Magnetic moments of Ta4NiAs (P4/mcc)

The starting structure is that of Ta4FeP (P4/mcc), with Fe replaced by Ni, and P replaced by As.

Method
VASP relaxed the atoms and the lattice in PBE, with PBE PAW potentials (Ni_pv, As, Ta_pv), a 520 eV cutoff, Gaussian smearing of 0.1 eV and 4×4×5 k-points along the computed cell's own vectors. The spins are collinear and spin–orbit coupling is left out, so no moment has an orbital part. An atom's moment is the part within a sphere round it, so the atoms' moments needn't add up to the cell's. In a test, a search of spin orders like the one below ended with antiparallel spins for three in four known antiferromagnets, and with parallel ones for seven in eight ferromagnets.

Computing times, on virtual CPUs of a shared server
Method | k-points | Work | Runs | Total CPU time
PBE (VASP) | 4×4×5 | 1 cell of 12 atoms, relaxed | 7 | 3.4 h
A total includes any relaxation, mostly from another method's geometry, and further runs for band edges, spin states, other properties or references, whose cells and meshes can differ.

The PBE formation energy is against the pure elements, each relaxed by the same method, and has no fitted corrections. In a test on known compounds, such values lay typically 0.05 eV per atom from measured enthalpies, and over 0.18 in one case of ten. It doesn't show whether the crystal is stable against other compounds.

Structure
The crystal is tetragonal, P4/mcc (No. 124), with a = 6.242 Å, c = 5.050 Å. These and the sites are of the conventional cell, and the computed one has 12 atoms.

Element | Site | Position | Spin moment in PBE (μB)
Ni | 2a | 0, 0, 1/4 | 0.07
As | 2c | 1/2, 1/2, 1/4 | 0.00
Ta | 8m | 0.1491, 0.3317, 0 | 0.01

Results
Property | Method and value
Net spin moment of the 12-atom cell | PBE gives 0.21 μB
Formation energy | PBE gives −0.272 eV/atom
Volume | PBE gives 16.40 Å³ per atom

In PBE the state given has no atom with a moment of 0.1 μB or more, and no gap or one of under 0.1 eV. Its spins started with sizes of 1.5 μB on Ni. The crystal was first relaxed from a start with parallel spins, and two other patterns of signs were then tried at that geometry. The first state is the one given. The nearest other had no atom with a moment of 0.1 μB or more, with a net moment of 0.00 μB for this cell, and lay within 1 meV per atom of Ni of it, above or below. So small a difference leaves the true order open. The relaxation kept the symmetry of the atoms and their starting spins. Any distortions of under 0.02 Å were then averaged out.